Relaxed structures: MgLa5Sc2

One point defect at a time was put into MgLa5Sc2: Sc-on-Mg antisite; Mg interstitial. The perfect cell has 32 atoms. Its lattice was held, and the atoms relaxed.

MgLa5Sc2 (I4mm), relaxed in PBEsol:
{"group": "I4mm", "cell": {"a": 6.967, "c": 9.881}, "sites": [["La", "2a", 0, 0, 0.9859], ["La", "8c", 0.2489, 0.2489, 0.2373], ["Mg", "2a", 0, 0, 0.4881], ["Sc", "4b", 0, 0.5, 0.487]]}

MgLa5Sc2 (I4mm), relaxed in r2SCAN:
{"group": "I4mm", "cell": {"a": 7.296, "c": 9.587}, "sites": [["La", "2a", 0, 0, 0.0522], ["La", "8c", 0.2273, 0.2273, 0.7596], ["Mg", "2a", 0, 0, 0.4875], ["Sc", "4b", 0, 0.5, 0.0124]]}

A neutral Sc-on-Mg antisite in MgLa5Sc2 (I4mm), 32-atom cell, relaxed in PBEsol:
{"group": "I4mm", "cell": {"a": 9.852, "c": 19.763}, "sites": [["La", "2a", 0, 0, 0.0061], ["La", "2a", 0, 0, 0.5075], ["La", "4b", 0, 0.5, 0.2567], ["La", "8d", 0, 0.2484, 0.3816], ["La", "8d", 0, 0.2493, 0.8811], ["La", "8d", 0, 0.2497, 0.1311], ["La", "8d", 0, 0.2504, 0.6317], ["Mg", "2a", 0, 0, 0.2561], ["Mg", "4b", 0, 0.5, 0.0062], ["Sc", "2a", 0, 0, 0.7562], ["Sc", "8c", 0.2473, 0.2473, 0.7565], ["Sc", "8c", 0.25, 0.25, 0.5065]]}

A neutral Sc-on-Mg antisite in MgLa5Sc2 (I4mm), 32-atom cell, relaxed in r2SCAN:
{"group": "I4mm", "cell": {"a": 10.318, "c": 19.174}, "sites": [["La", "2a", 0, 0, 0.0285], ["La", "2a", 0, 0, 0.5254], ["La", "4b", 0, 0.5, 0.2747], ["La", "8d", 0, 0.2278, 0.3787], ["La", "8d", 0, 0.2294, 0.8813], ["La", "8d", 0, 0.2709, 0.6293], ["La", "8d", 0, 0.2732, 0.1297], ["Mg", "2a", 0, 0, 0.2429], ["Mg", "4b", 0, 0.5, 0.4941], ["Sc", "2a", 0, 0, 0.7468], ["Sc", "8c", 0.2461, 0.2461, 0.7562], ["Sc", "8c", 0.2495, 0.2495, 0.5061]]}

A neutral Mg interstitial in MgLa5Sc2 (I4mm), 32-atom cell, relaxed in PBEsol:
{"group": "Imm2", "cell": {"a": 9.852, "b": 9.852, "c": 19.763}, "sites": [["La", "2a", 0, 0, 0.0101], ["La", "2a", 0, 0, 0.5102], ["La", "2b", 0, 0.5, 0.2612], ["La", "2b", 0, 0.5, 0.7592], ["La", "4c", 0.23, 0, 0.8698], ["La", "4c", 0.2307, 0, 0.1508], ["La", "4c", 0.2423, 0.5, 0.1361], ["La", "4c", 0.243, 0.5, 0.8845], ["La", "4d", 0, 0.2462, 0.1369], ["La", "4d", 0, 0.2476, 0.8836], ["La", "4d", 0, 0.263, 0.627], ["La", "4d", 0, 0.2638, 0.3934], ["Mg", "2a", 0, 0, 0.2724], ["Mg", "2a", 0, 0, 0.7481], ["Mg", "2b", 0, 0.5, 0.0102], ["Mg", "4c", 0.1353, 0.5, 0.5103], ["Sc", "8e", 0.2335, 0.2727, 0.0102], ["Sc", "8e", 0.2499, 0.2501, 0.2602]]}
